CaCd2Ag2 (I4/mmm)

CaCd2Ag2 was modelled from CaAu2Ag2 (I4/mmm) by replacing Au by Cd.

How was it computed?
r2SCAN: meta-GGA DFT (our DFT code), gave the structure
PBEsol: plane-wave DFT (our DFT code), relaxed for itself

Computing times, on virtual CPUs of a shared AMD EPYC server
Method | k-points | One run
r2SCAN (our DFT code) | 10×10×10 | 66 s on 1 CPU
PBEsol (our DFT code) | 10×10×10 | 44 s on 1 CPU
MS-B86bl (VASP) | 10×10×10 | not given
MS2 (VASP) | 10×10×10 | not given
HSE06 (our DFT code) | 8×8×8 | 40 s on 8 CPUs
HSEsol+SOC (our DFT code) | 8×8×8 | 2.3 min on 16 CPUs
One run is the wall time to compute the 5-atom cell from scratch, at fixed geometry with those k-points, plus any analysis of its bands, orbitals and charges, which differs between methods.

A machine-learned potential finds that this structure, once disturbed, distorts and gains at least 49 meV per atom. The plasma energy is the unscreened one, from the bands' slopes on the Fermi surface, which was sampled on a fine grid of its own, and not on the k-mesh. It is not the plasmon's energy, which is shifted by transitions between bands. Among metals that have been measured, Drude fits to optical data mostly come within 10% of such values for simple and noble metals. They are up to about 40% lower for transition metals and their compounds, and lower still for strongly correlated ones. The mean over directions is a root mean square. The product ρλ of resistivity and mean free path follows from the Fermi surface alone, which was sampled on a fine grid of its own, and not on the k-mesh. It assumes one mean free path λ for all electrons, and gives neither ρ nor λ by itself. The smaller it is, the less resistivity a thin film's or wire's surfaces add. As a guide to real films it is rough: among metals that have been measured, fits to resistivity against thickness match it for some, and are larger for most, at times tenfold. The mean over directions is a harmonic one.

Where are the atoms?
The crystal is tetragonal (I4/mmm). Its primitive cell in extended XYZ format, in Å:
5
Lattice="0 -4.3151 0 -4.3151 0 0 2.1576 -2.1576 -6.2871" pbc="T T T"
Ca 0 0 0
Ag -2.158 -4.315 -3.144
Ag 0 -2.158 -3.144
Cd -2.158 -2.158 -1.383
Cd 0 -4.315 -4.904

What is known of its stability?
At 0 K, PBEsol finds almost no stiffness against one strain.

What does the calculation predict?
Formation energy (eV/atom): r2SCAN gives −0.159, PBEsol gives −0.146
Volume per atom (Å³): r2SCAN gives 23.41, PBEsol gives 22.52
Drude plasma energy (mean over directions), in eV: r2SCAN gives 6.40, PBEsol gives 6.35
Resistivity times mean free path, ρλ (mean over directions), in 10⁻¹⁶ Ω m²: r2SCAN gives 11.3, PBEsol gives 11.1

It has no band gap in r2SCAN. It has none in HSE06 or HSEsol+SOC either.